Relaxed structures: NaAuTe

A uniaxial stress strained NaAuTe along [0001]. Positive strain is tensile. The atoms and the rest of the lattice relaxed, so that the only stress is the imposed one.

NaAuTe (P63/mmc), relaxed in PBE (VASP):
{"group": "P6_3/mmc", "cell": {"a": 4.701, "c": 8.686}, "sites": [["Au", "2c", "1/3", "2/3", 0.25], ["Na", "2a", 0, 0, 0], ["Te", "2d", "1/3", "2/3", 0.75]]}

NaAuTe (P63/mmc), relaxed in PBE+D3(BJ) (GPAW):
{"group": "P6_3/mmc", "cell": {"a": 4.666, "c": 8.001}, "sites": [["Au", "2c", "1/3", "2/3", 0.25], ["Na", "2a", 0, 0, 0], ["Te", "2d", "1/3", "2/3", 0.75]]}

NaAuTe (P63/mmc), relaxed in vdW-DF (SIESTA):
{"group": "P6_3/mmc", "cell": {"a": 4.831, "c": 8.387}, "sites": [["Au", "2c", "1/3", "2/3", 0.25], ["Na", "2a", 0, 0, 0], ["Te", "2d", "1/3", "2/3", 0.75]]}

NaAuTe (P63/mmc), -1% uniaxial strain along [0001], relaxed in PBE (VASP):
{"group": "P6_3/mmc", "cell": {"a": 4.704, "c": 8.6}, "sites": [["Au", "2c", "1/3", "2/3", 0.25], ["Na", "2a", 0, 0, 0], ["Te", "2d", "1/3", "2/3", 0.75]]}

NaAuTe (P63/mmc), -1% uniaxial strain along [0001], relaxed in vdW-DF (SIESTA):
{"group": "P6_3/mmc", "cell": {"a": 4.835, "c": 8.303}, "sites": [["Au", "2c", "1/3", "2/3", 0.25], ["Na", "2a", 0, 0, 0], ["Te", "2d", "1/3", "2/3", 0.75]]}

NaAuTe (P63/mmc), -0.5% uniaxial strain along [0001], relaxed in PBE (VASP):
{"group": "P6_3/mmc", "cell": {"a": 4.702, "c": 8.643}, "sites": [["Au", "2c", "1/3", "2/3", 0.25], ["Na", "2a", 0, 0, 0], ["Te", "2d", "1/3", "2/3", 0.75]]}

NaAuTe (P63/mmc), -0.5% uniaxial strain along [0001], relaxed in vdW-DF (SIESTA):
{"group": "P6_3/mmc", "cell": {"a": 4.833, "c": 8.345}, "sites": [["Au", "2c", "1/3", "2/3", 0.25], ["Na", "2a", 0, 0, 0], ["Te", "2d", "1/3", "2/3", 0.75]]}

NaAuTe (P63/mmc), +0.5% uniaxial strain along [0001], relaxed in PBE (VASP):
{"group": "P6_3/mmc", "cell": {"a": 4.699, "c": 8.73}, "sites": [["Au", "2c", "1/3", "2/3", 0.25], ["Na", "2a", 0, 0, 0], ["Te", "2d", "1/3", "2/3", 0.75]]}

NaAuTe (P63/mmc), +0.5% uniaxial strain along [0001], relaxed in vdW-DF (SIESTA):
{"group": "P6_3/mmc", "cell": {"a": 4.829, "c": 8.429}, "sites": [["Au", "2c", "1/3", "2/3", 0.25], ["Na", "2a", 0, 0, 0], ["Te", "2d", "1/3", "2/3", 0.75]]}

NaAuTe (P63/mmc), +1% uniaxial strain along [0001], relaxed in PBE (VASP):
{"group": "P6_3/mmc", "cell": {"a": 4.698, "c": 8.773}, "sites": [["Au", "2c", "1/3", "2/3", 0.25], ["Na", "2a", 0, 0, 0], ["Te", "2d", "1/3", "2/3", 0.75]]}

NaAuTe (P63/mmc), +1% uniaxial strain along [0001], relaxed in PBE+D3(BJ) (GPAW):
{"group": "P6_3/mmc", "cell": {"a": 4.662, "c": 8.081}, "sites": [["Au", "2c", "1/3", "2/3", 0.25], ["Na", "2a", 0, 0, 0], ["Te", "2d", "1/3", "2/3", 0.75]]}

NaAuTe (P63/mmc), +1% uniaxial strain along [0001], relaxed in r2SCAN (GPAW):
{"group": "P6_3/mmc", "cell": {"a": 4.666, "c": 8.565}, "sites": [["Au", "2c", "1/3", "2/3", 0.25], ["Na", "2a", 0, 0, 0], ["Te", "2d", "1/3", "2/3", 0.75]]}

NaAuTe (P63/mmc), +1% uniaxial strain along [0001], relaxed in vdW-DF (SIESTA):
{"group": "P6_3/mmc", "cell": {"a": 4.827, "c": 8.471}, "sites": [["Au", "2c", "1/3", "2/3", 0.25], ["Na", "2a", 0, 0, 0], ["Te", "2d", "1/3", "2/3", 0.75]]}

NaAuTe (P63/mmc), +1% uniaxial strain along [0001], other dimensions held, relaxed in PBE (VASP):
{"group": "P6_3/mmc", "cell": {"a": 4.701, "c": 8.773}, "sites": [["Au", "2c", "1/3", "2/3", 0.25], ["Na", "2a", 0, 0, 0], ["Te", "2d", "1/3", "2/3", 0.75]]}

NaAuTe (P63/mmc), +1% uniaxial strain along [0001], other dimensions held, relaxed in vdW-DF (SIESTA):
{"group": "P6_3/mmc", "cell": {"a": 4.831, "c": 8.471}, "sites": [["Au", "2c", "1/3", "2/3", 0.25], ["Na", "2a", 0, 0, 0], ["Te", "2d", "1/3", "2/3", 0.75]]}
